Monoclinic Re3MoS4Se4 from first principles

This crystal was modelled from W3MoS4Se4 (Pm; itself made from WS2 by substitution) by replacing W by Re.

How was it computed?
We optimised the atoms and lattice with plane-wave PBE+D3(BJ) in VASP, keeping the symmetry.

Computing times, on virtual CPUs of a shared server
Method | k-points | One run
PBE+D3(BJ) (VASP) | 6×10×3 | 3 min on 6 CPUs
r2SCAN+rVV10 (VASP) | 6×10×3 | 8.8 min on 6 CPUs
One run is the wall time to compute the 12-atom cell from scratch, at fixed geometry with those k-points, plus any analysis of its bands, orbitals and charges, which differs between methods.

A machine-learned potential finds that this structure, once disturbed, distorts and gains at least 11 meV per atom. The density of states is a broadened average over interpolated bands, and can be 20% or more from the value at the Fermi level itself. The formation energy's elemental references include the S8 molecule.

Where are the atoms?
The crystal is monoclinic (Pm). Its primitive cell in fractional coordinates:
a, b, c = 5.688, 3.139, 12.358 Å; α, β, γ = 90°, 89.98°, 90°
S 0.8311 0.5 0.1108
S 0.1607 0.5 0.8755
S 0.8327 0.5 0.3857
S 0.6608 0 0.8857
Se 0.1592 0.5 0.6224
Se 0.661 0 0.6132
Se 0.3502 0 0.1248
Se 0.3501 0 0.3705
Mo 0.8106 0.5 0.7573
Re 0.12 0.5 0.2478
Re 0.714 0 0.2478
Re 0.3497 0 0.7583

What does the calculation predict?
Property | PBE+D3(BJ)
Formation energy (eV/atom) | −0.445
Volume per atom (Å³) | 18.38
Density of states within 0.4 eV of E_F (states/eV per atom) | 0.38

It has no band gap in PBE+D3(BJ).